Mn5ZnO8 (F-43m)

The starting structure is that of MnZnFe4O8 (F-43m), with Fe replaced by Mn.

Method
VASP relaxed the atoms and the lattice in PBE+U, with PBE PAW potentials (O, Mn_pv, Zn), a 520 eV cutoff, Gaussian smearing of 0.05 eV, U = 3.9 eV on Mn d and 5×5×5 k-points along the computed cell's own vectors. r2SCAN was run once at that geometry, with no U, from the same starting spins. The spins are collinear and spin–orbit coupling is left out, so no moment has an orbital part. An atom's moment is the part within a sphere round it, so the atoms' moments needn't add up to the cell's. In a test, such moments on V to Ni lay typically 0.2 to 0.4 μB from measured ordered moments. In a test, a search of spin orders like the one below ended with antiparallel spins for three in four known antiferromagnets, and with parallel ones for seven in eight ferromagnets.

Computing times, on virtual CPUs of a shared server
Method | k-points | Work | Runs | Total CPU time
PBE+U (VASP) | 5×5×5 | 1 cell of 14 atoms, relaxed | 5 | 70 min
r2SCAN (VASP) | 5×5×5 | 1 cell of 14 atoms, fixed geometry | 1 | 9.4 min
A total includes any relaxation, mostly from another method's geometry, and further runs for band edges, spin states, other properties or references, whose cells and meshes can differ.

A machine-learned potential finds that the relaxed structure, once disturbed, distorts and gains about 49 meV per atom or more. In a metal, r2SCAN tends to overstate moments. The PBE+U formation energy is against the pure elements, each relaxed by the same method but with no U on Mn. It includes the fitted corrections of Wang et al. (2021) that the Materials Project uses: −0.687 eV for each O and −1.668 eV for each Mn. In a test on known compounds, such values lay typically 0.05 eV per atom from measured enthalpies, and over 0.18 in one case of ten. It doesn't show whether the crystal is stable against other compounds.

Structure
The crystal is cubic (F-43m). Its 14-atom cell in extended XYZ format, in Å:
14
Lattice="0 4.3254 4.3254 4.3254 0 4.3254 4.3254 4.3254 0" pbc="T T T"
O 5.511 7.465 5.511
O 5.511 5.511 7.465
O 7.465 7.465 7.465
O 7.465 5.511 5.511
O 5.317 3.334 5.317
O 5.317 5.317 3.334
O 3.334 3.334 3.334
O 3.334 5.317 5.317
Mn 0 0 0
Mn 3.246 5.405 3.246
Mn 3.246 3.246 5.405
Mn 5.405 5.405 5.405
Mn 5.405 3.246 3.246
Zn 2.163 2.163 2.163

Spin moments in μB, in the same order of atoms:
PBE+U: −0.11 −0.11 −0.11 −0.11 −0.09 −0.09 −0.09 −0.09 4.53 4.12 4.12 4.12 4.12 0.04
r2SCAN: −0.01 −0.01 −0.01 −0.01 0.00 0.00 0.00 0.00 4.41 3.93 3.93 3.93 3.93 0.04

Results
Property | Method and value
Net spin moment of the 14-atom cell | PBE+U gives 21.00 μB, r2SCAN gives 21.00 μB
Formation energy | PBE+U gives −1.941 eV/atom
Volume | PBE+U gives 11.56 Å³ per atom

In PBE+U the state given has parallel spins, and no gap or one of under 0.1 eV. Its spins started with sizes of 5 μB on Mn. The crystal was first relaxed from a start with parallel spins, and two other patterns of signs were then tried at that geometry. The first state is the one given. The nearest other had antiparallel spins that don't cancel, with a net moment of 11.00 μB for this cell, and lay 25 meV per atom of Mn above it. An order that wasn't tried may lie lower. The relaxation kept the symmetry of the atoms and their starting spins. Any distortions of under 0.02 Å were then averaged out.